Computed properties of TaCo7 (P4/mmm)

This crystal was derived from MnCo7 (P4/mmm; itself made from Ni3Fe by substitution) by replacing Mn by Ta.

The geometry is from PBEsol (VASP, 500 eV cutoff) under symmetry constraints. Single-point runs followed with r2SCAN (GPAW). Values from the machine-learned potential PET-OMat-S follow a separate relaxation.

Computing times, on virtual CPUs of a shared server
Method | k-points | One run
PBEsol (VASP) | 10×10×5 | not given
r2SCAN (GPAW) | 10×10×5 | 10 min on 8 CPUs
PET-OMat-S | n/a | under 1 s on 1 CPU
One run is the wall time to compute the 8-atom cell from scratch, at fixed geometry with those k-points, plus any analysis of its bands, orbitals and charges, which differs between methods.

The density of states is a broadened average over interpolated bands, and can be 20% or more from the value at the Fermi level itself. Bulk TaCo7 was computed with parallel spins. At its relaxed geometry under PBEsol, one antiparallel start ends about 95 meV per magnetic atom higher, and no other order was tried.

The crystal is tetragonal (P4/mmm). Its primitive cell in JSON:
{"lattice_angstrom": [[-3.5396, 0.0, 0.0], [0.0, -3.5396, 0.0], [0.0, 0.0, 7.0782]], "species": ["Ta", "Co", "Co", "Co", "Co", "Co", "Co", "Co"], "fractional": [[0.0, 0.0, 0.0], [0.5, 0.5, 0.0], [0.5, 0.0, 0.2652], [0.0, 0.5, 0.2652], [0.0, 0.0, 0.5], [0.5, 0.5, 0.5], [0.5, 0.0, 0.7348], [0.0, 0.5, 0.7348]]}

Property | PBEsol | PET-OMat-S | r2SCAN
Formation energy (eV/atom) | −0.079 | −0.064 | n/a
Spin moment per atom (μB) | 1.09 | n/a | 1.17
Volume per atom (Å³) | 11.09 | 11.53 | n/a
Bulk modulus (GPa) | n/a | 190 | n/a
Density of states at E_F (states/eV per atom) | 1.03 | n/a | 0.69

It has no band gap in PBEsol, and the states at the Fermi level are mainly Co d.

At 0 K, PET-OMat-S finds no imaginary vibration in a supercell of 32 atoms.